Relaxed structures: Ge3Si3N8

One point defect at a time was put into Ge3Si3N8: N vacancy (site 5 of 8); N vacancy (site 7 of 8); Ge vacancy (site 1 of 3). The perfect cell has 28 atoms. Its lattice was held, and the atoms relaxed.

A neutral N vacancy (site 5 of 8) in Ge3Si3N8 (Pm), 28-atom cell, spin-polarized, relaxed in PBEsol (VASP):
27
Lattice="0 -5.9919 0 7.8217 0 -0.0017 3.9094 2.9959 6.8042" pbc="T T T"
N 5.412 -2.993 0.096
N 5.412 -0.003 0.096
Ge 5.298 -4.494 1.144
Ge 5.307 -1.498 1.126
Ge 2.253 -4.494 1.56
Ge 2.269 -1.498 1.579
N 1.382 -2.996 2.054
N 1.382 0 2.054
N 6.705 -4.494 2.294
N 3.932 -1.498 2.328
N 6.7 -1.498 2.296
N 3.893 -4.494 2.358
Ge 7.552 -2.995 2.811
Ge 7.552 -0.001 2.811
Si 4.148 -1.498 4.063
Si 4.092 1.498 4.096
N 4.959 -3.001 4.596
N 7.844 -2.988 4.608
N 4.959 0.005 4.596
N 7.844 -0.008 4.608
N 10.339 -1.498 4.714
Si 9.512 -2.992 5.16
Si 9.512 -0.004 5.16
Si 6.414 -2.997 5.611
Si 6.414 0.002 5.611
N 6.411 -1.498 6.535
N 6.402 1.498 6.539

A neutral N vacancy (site 7 of 8) in Ge3Si3N8 (Pm), 28-atom cell, relaxed in PBEsol (VASP):
27
Lattice="0 -5.9919 0 7.8217 0 -0.0017 3.9094 2.9959 6.8042" pbc="T T T"
N 5.388 -3.016 0.109
N 5.388 0.02 0.109
Ge 5.299 -1.498 1.134
Ge 5.488 -4.494 1.22
Ge 2.336 -4.494 1.579
Ge 2.217 -1.498 1.572
N 1.38 -3.03 2.059
N 1.38 0.034 2.059
N 3.897 -1.498 2.32
N 6.722 -1.498 2.269
N 4.017 -4.494 2.354
Ge 7.492 -3.076 2.769
Ge 7.492 0.08 2.769
Si 4.144 -1.498 4.047
Si 4.144 1.498 4.091
N 4.967 -2.995 4.577
N 7.824 -3.003 4.597
N 4.967 -0.001 4.577
N 7.824 0.007 4.597
N 10.328 -1.498 4.73
N 10.322 1.498 4.729
Si 9.473 -2.991 5.174
Si 9.473 -0.005 5.174
Si 6.407 -2.993 5.614
Si 6.407 -0.003 5.614
N 6.395 -1.498 6.534
N 6.379 1.498 6.535
